Cu4Zn3 (I4/mmm)

This crystal was derived from Ag4Zn3 (I4/mmm) by replacing Ag by Cu.

Method
VASP relaxed the cell in r2SCAN, with PBE PAW potentials (Cu, Zn), a 520 eV cutoff, Gaussian smearing of 0.1 eV. A copy was also relaxed with PBEsol (VASP) and the machine-learned potential MACE-MPA-0.

Computing times, on virtual CPUs of a shared Intel Xeon server
Method | k-points | One run
r2SCAN (VASP) | 12×12×12 | 4.1 min on 8 CPUs
PBEsol (VASP) | 12×12×12 | 4.9 min on 1 CPU
r2SCAN-L (VASP) | 12×12×12 | 2.2 min on 6 CPUs
MACE-MPA-0 | n/a | under 1 s on 1 CPU
One run is the wall time to compute the 7-atom cell from scratch, at fixed geometry with those k-points, plus any analysis of its bands, orbitals and charges, which differs between methods.

The density of states is a broadened average over interpolated bands, and can be 20% or more from the value at the Fermi level itself.

Structure
The crystal is tetragonal (I4/mmm). Its primitive cell in extended XYZ format, in Å:
7
Lattice="0 -2.9511 0 -2.9511 0 0 1.4755 -1.4755 -9.9899" pbc="T T T"
Zn 0 0 0
Zn -1.476 -1.476 -4.18
Zn 0 -2.951 -5.81
Cu -1.476 -1.476 -7.204
Cu 0 -2.951 -2.786
Cu -1.476 -1.476 -1.42
Cu 0 -2.951 -8.57

Stability
At 0 K, PBEsol finds no imaginary vibration at the zone centre, though MACE-MPA-0 finds almost no stiffness against one strain.

Properties
Method | Formation energy (eV/atom) | Volume per atom (Å³) | Density of states at E_F (states/eV per atom) | Highest phonon at Γ (cm⁻¹)
r2SCAN | −0.059 | 12.43 | 0.27 | n/a
PBEsol | −0.055 | 12.30 | 0.28 | 220
MACE-MPA-0 | −0.057 | 12.95 | n/a | 199

It has no band gap in r2SCAN, and the states at the Fermi level are mainly Cu d and Cu p.